Relaxed structures: In2GaP3

In In2GaP3, one Ga atom in 6 (site 1 of 2) was replaced by Zn, Cd or Pb. All runs used one cell of 36 atoms, in which the atoms and the lattice relaxed.

Zn substituting for Ga (site 1 of 2) in In2GaP3 (P3m1), 1 in 6, relaxed in PBEsol (Quantum ESPRESSO):
{"group": "P31m", "cell": {"a": 7.007, "c": 19.863}, "sites": [["Ga", "2b", "1/3", "2/3", 0.0009], ["Ga", "3c", 0, 0.6669, 0.3298], ["In", "1a", 0, 0, 0.4941], ["In", "2b", "1/3", "2/3", 0.4943], ["In", "3c", 0, 0.3305, 0.1659], ["In", "3c", 0, 0.333, 0.668], ["In", "3c", 0, 0.6651, 0.8424], ["P", "1a", 0, 0, 0.1195], ["P", "1a", 0, 0, 0.6213], ["P", "2b", "1/3", "2/3", 0.1206], ["P", "2b", "1/3", "2/3", 0.6216], ["P", "3c", 0, 0.332, 0.7948], ["P", "3c", 0, 0.3337, 0.2946], ["P", "3c", 0, 0.6662, 0.9692], ["P", "3c", 0, 0.6666, 0.4485], ["Zn", "1a", 0, 0, 0.0007]]}

Cd substituting for Ga (site 1 of 2) in In2GaP3 (P3m1), 1 in 6, relaxed in PBEsol (Quantum ESPRESSO):
{"group": "P31m", "cell": {"a": 7.039, "c": 19.916}, "sites": [["Cd", "1a", 0, 0, 0.9997], ["Ga", "2b", "1/3", "2/3", 0.0011], ["Ga", "3c", 0, 0.6671, 0.3308], ["In", "1a", 0, 0, 0.494], ["In", "2b", "1/3", "2/3", 0.4943], ["In", "3c", 0, 0.3325, 0.6669], ["In", "3c", 0, 0.3343, 0.1676], ["In", "3c", 0, 0.6625, 0.8403], ["P", "1a", 0, 0, 0.1267], ["P", "1a", 0, 0, 0.6207], ["P", "2b", "1/3", "2/3", 0.1209], ["P", "2b", "1/3", "2/3", 0.6214], ["P", "3c", 0, 0.3298, 0.7935], ["P", "3c", 0, 0.3347, 0.2961], ["P", "3c", 0, 0.6483, 0.9666], ["P", "3c", 0, 0.6667, 0.4493]]}

Pb substituting for Ga (site 1 of 2) in In2GaP3 (P3m1), 1 in 6, spin-polarized, relaxed in PBEsol (Quantum ESPRESSO):
{"group": "P31m", "cell": {"a": 7.091, "c": 19.936}, "sites": [["Ga", "2b", "1/3", "2/3", 0.0049], ["Ga", "3c", 0, 0.6667, 0.3312], ["In", "1a", 0, 0, 0.4929], ["In", "2b", "1/3", "2/3", 0.4937], ["In", "3c", 0, 0.3318, 0.665], ["In", "3c", 0, 0.3377, 0.1702], ["In", "3c", 0, 0.6609, 0.8368], ["P", "1a", 0, 0, 0.1304], ["P", "1a", 0, 0, 0.62], ["P", "2b", "1/3", "2/3", 0.123], ["P", "2b", "1/3", "2/3", 0.6214], ["P", "3c", 0, 0.3287, 0.7926], ["P", "3c", 0, 0.3342, 0.2976], ["P", "3c", 0, 0.6292, 0.9644], ["P", "3c", 0, 0.6664, 0.4495], ["Pb", "1a", 0, 0, 0.9986]]}
